Computed properties of YSc3Al2N6 (Pmm2)

YSc3Al2N6 was modelled from YSc3In2N6 (Pmm2; itself made from ScN by substitution) by replacing In by Al.

Method
PBEsol: plane-wave DFT (VASP), gave the structure
PET-OMat-S: machine-learned potential, relaxed for itself
SCAN: meta-GGA DFT (VASP), at the PBEsol geometry

Computing times, on virtual CPUs of a shared server
Method | k-points | One run
PBEsol (VASP) | 8×6×3 | 4.9 min on 1 CPU
SCAN (VASP) | 8×6×3 | 6.3 min on 2 CPUs
PET-OMat-S | n/a | under 1 s on 1 CPU
One run is the wall time to compute the 12-atom cell from scratch, at fixed geometry with those k-points, plus any analysis of its bands, orbitals and charges, which differs between methods.

Structure
The crystal is orthorhombic (Pmm2). Its primitive cell in fractional coordinates:
a, b, c = 3.1, 4.529, 9.31 Å; α, β, γ = 90°, 90°, 90°
N 0 0.5 0.675
N 0.5 0 0.4893
N 0 0.5 0.3359
N 0.5 0 0.1896
N 0 0.5 0.9893
N 0.5 0 0.8204
Sc 0 0 0.6608
Sc 0.5 0.5 0.5012
Sc 0.5 0.5 0.175
Y 0 0 0.9993
Al 0.5 0.5 0.8274
Al 0 0 0.3369

Y has 6 N at 2.27 to 2.35 Å; Sc has 6 N at 2.15 to 2.32 Å; Al has 6 N at 2.07 to 2.27 Å.

Properties
Property | PBEsol | PET-OMat-S | SCAN
Band gap (eV) | 0.39 | n/a | 0.89
Formation energy (eV/atom) | −1.657 | −1.544 | n/a
Volume per atom (Å³) | 10.89 | 11.18 | n/a
Harmonic-mean hole mass (m_e) | 0.39 | n/a | n/a

In PBEsol the gap is nearly direct; the valence edge is mainly N p; the conduction edge is mainly Sc d and Y d.

Stability
At 0 K, PET-OMat-S finds it unstable, with imaginary vibration at the zone centre (down to 187i cm⁻¹).